Orthorhombic Ta5NbC2N4 from first principles

The starting structure is that of TaN (P-62m), with 1/6 of the Ta replaced by Nb and 1/3 of the N replaced by C in one ordered arrangement.

Method
Our DFT code relaxed the cell in r2SCAN, with our DFT code's soft PAW datasets, plane waves to 500 eV, Gaussian smearing of 0.1 eV. A copy was also relaxed with PBEsol (our DFT code).

Computing times, on virtual CPUs of a shared Intel Xeon server
Method | k-points | One run
r2SCAN (our DFT code) | 6×8×8 | 3.3 min on 1 CPU
PBEsol (our DFT code) | 6×8×8 | 1.8 min on 1 CPU
SCAN+rVV10 (VASP) | 6×8×8 | not given
r2SCAN+SOC (our DFT code) | 6×8×8 | 6.4 min on 8 CPUs
HSE06 (our DFT code) | 6×8×8 | 2.4 min on 8 CPUs
HSEsol (our DFT code) | 6×8×8 | 2.8 min on 8 CPUs
One run is the wall time to compute the 12-atom cell from scratch, at fixed geometry with those k-points, plus any analysis of its bands, orbitals and charges, which differs between methods.

The formation energy's elemental references include diamond-cubic C. The resistivity is only the part that phonons cause in a perfect, ordered crystal, by the Boltzmann equation with harmonic phonons and no thermal expansion. In tests, half of 74 compounds measured 1.1 to 2 times r2SCAN's value, or 1.2 to 2.1 times PBEsol's, in part from their defects. A quarter measured more, carbides often several times as much, and a few about a third less than was computed. Spin-orbit coupling is left out, and can matter with Ta: in tests with Ta, W, Re, Ir and Pt, leaving it out put the resistivity 4 to 36% low. The mean over directions is the inverse of the mean conductivity, and is near a polycrystal's value.

Structure
Orthorhombic, Amm2 (No. 38), with a = 5.850 Å, b = 9.048 Å, c = 5.274 Å
C 4d (0, 0.303, 0.301)
N 2a (0, 0, 0.395), 4e (1/2, 0.305, 0.306), 2b (1/2, 0, 0.387)
Nb 2a (0, 0, 0.006)
Ta 8f (0.246, 0.167, 0.500), 2b (1/2, 0, 0.000)

Properties
Formation energy (eV/atom): r2SCAN gives −1.047, PBEsol gives −1.007
Volume per atom (Å³): r2SCAN gives 11.63, PBEsol gives 11.46
Resistivity from phonons at 300 K (mean over directions), in μΩ cm: r2SCAN gives 31.1, PBEsol gives 25.6
Bulk modulus (GPa): PBEsol gives 310

It has no band gap in r2SCAN. It has none in HSE06 or HSEsol either.

Stability
At 0 K, r2SCAN finds no imaginary vibration in a supercell of 96 atoms.